Crystal record: NiCr3O7 (R-3)

The starting structure is that of ZnMn3O7 (R-3), with Mn replaced by Cr, and Zn replaced by Ni.

Method
VASP relaxed the atoms and the lattice in PBE+U, with PBE PAW potentials (O, Cr_pv, Ni_pv), a 520 eV cutoff, Gaussian smearing of 0.05 eV, U = 3.7 eV on Cr d, U = 6.2 eV on Ni d and 4×4×4 k-points along the computed cell's own vectors. r2SCAN was run once at that geometry, with no U, from the same starting spins. Its potential for Cr has the 3p shell in the core. The spins are collinear and spin–orbit coupling is left out, so no moment has an orbital part. An atom's moment is the part within a sphere round it, so the atoms' moments needn't add up to the cell's. In a test, such moments on V to Ni lay typically 0.2 to 0.4 μB from measured ordered moments. In a test, a search of spin orders like the one below ended with antiparallel spins for three in four known antiferromagnets, and with parallel ones for seven in eight ferromagnets.

Computing times, on virtual CPUs of a shared server
Method | k-points | Work | Runs | Total CPU time
PBE+U (VASP) | 4×4×4 | 1 cell of 22 atoms, relaxed | 14 | 19 h
r2SCAN (VASP) | 4×4×4 | 1 cell of 22 atoms, fixed geometry | 1 | 44 min
A total includes any relaxation, mostly from another method's geometry, and further runs for band edges, spin states, other properties or references, whose cells and meshes can differ.

A machine-learned potential finds that the relaxed structure, once disturbed, distorts and gains about 32 meV per atom or more. The PBE+U formation energy is against the pure elements, each relaxed by the same method but with no U on Cr or Ni. It includes the fitted corrections of Wang et al. (2021) that the Materials Project uses: −0.687 eV for each O, −1.999 eV for each Cr and −2.541 eV for each Ni. In a test on known compounds, such values lay typically 0.05 eV per atom from measured enthalpies, and over 0.18 in one case of ten. It doesn't show whether the crystal is stable against other compounds.

Structure
The crystal is trigonal, R-3 (No. 148, hexagonal axes), with a = 7.732 Å, c = 14.675 Å. These and the sites are of the conventional cell, and the computed one has 22 atoms.

Element | Site | Position | Spin moment in PBE+U (μB) | Spin moment in r2SCAN (μB)
O | 18f | 0.0947, 0.6164, 0.0662 | −0.08 | −0.09
O | 18f | 0.2529, 0.0550, 0.0702 | −0.13 | −0.11
O | 6c | 0, 0, 0.2673 | −0.05 | −0.02
Cr | 18f | 0.1329, 0.4208, 0.0063 | 2.26 | 2.28
Ni | 6c | 0, 0, 0.1311 | 1.81 | 1.64

Results
Net spin moment of the 22-atom cell: PBE+U gives 16.00 μB, r2SCAN gives 16.01 μB
Formation energy: PBE+U gives −1.789 eV/atom
Volume: PBE+U gives 11.51 Å³ per atom

In PBE+U the state given has parallel spins, and a gap at the computed k-points. Its spins started with sizes of 4 μB on Cr and 3 μB on Ni. The crystal was first relaxed from a start with parallel spins, and two other patterns of signs were then tried at that geometry. The first state is the one given. The nearest other had antiparallel spins that don't cancel, with a net moment of 8.00 μB for this cell, and lay 237 meV per atom of Cr or Ni above it. An order that wasn't tried may lie lower. The relaxation kept the symmetry of the atoms and their starting spins. Any distortions of under 0.02 Å were then averaged out.